Computed properties of Ba4PO (P2/m)

This crystal was built from Ba4PN (P2/m) by replacing N by O.

The geometry is from r2SCAN (500 eV cutoff) under symmetry constraints. Values from PBEsol follow a separate relaxation.

Computing times, on virtual CPUs of a shared AMD EPYC server
Method | k-points | One run
r2SCAN | 5×9×5 | 49 s on 1 CPU
PBEsol | 5×9×5 | 50 s on 1 CPU
HSE06 | 4×7×4 | 79 s on 2 CPUs
HSE03+SOC | 4×7×4 | 2.9 min on 8 CPUs
One run is the wall time to compute the 6-atom cell from scratch, at fixed geometry with those k-points, plus any analysis of its bands, orbitals and charges, which differs between methods.

The formation energy's elemental references include orthorhombic P. The plasma energy is the unscreened one, from the bands' slopes on the Fermi surface, which was sampled on a fine grid of its own, and not on the k-mesh. It is not the plasmon's energy, which is shifted by transitions between bands. Among metals that have been measured, Drude fits to optical data mostly come within 10% of such values for simple and noble metals. They are up to about 40% lower for transition metals and their compounds, and lower still for strongly correlated ones. The mean over directions is a root mean square. The product ρλ of resistivity and mean free path follows from the Fermi surface alone, which was sampled on a fine grid of its own, and not on the k-mesh. It assumes one mean free path λ for all electrons, and gives neither ρ nor λ by itself. The smaller it is, the less resistivity a thin film's or wire's surfaces add. As a guide to real films it is rough: among metals that have been measured, fits to resistivity against thickness match it for some, and are larger for most, at times tenfold. The mean over directions is a harmonic one.

The crystal is monoclinic (P2/m). Its primitive cell in POSCAR format:
Ba4PO
1.0
7.4438 0 -0.0578
0 4.3081 0
-2.1493 0 7.7173
O P Ba
1 1 4
Direct
0.5 0.5 0
0 0 0
0.2966 0 0.8007
0.7034 0 0.1993
0.2562 0.5 0.2234
0.7438 0.5 0.7766

Formation energy (eV/atom): r2SCAN gives −1.326, PBEsol gives −1.202
Volume per atom (Å³): r2SCAN gives 41.16, PBEsol gives 38.65
Drude plasma energy (mean over directions), in eV: r2SCAN gives 1.86, PBEsol gives 2.09
Resistivity times mean free path, ρλ (mean over directions), in 10⁻¹⁶ Ω m²: r2SCAN gives 41.3, PBEsol gives 33.5

It has no band gap in r2SCAN. It has none in HSE06 or HSE03+SOC either. r2SCAN in a DFT program has no result, as it relaxes the crystal to another structure.

At 0 K, PBEsol finds a vibration that is very soft or unstable.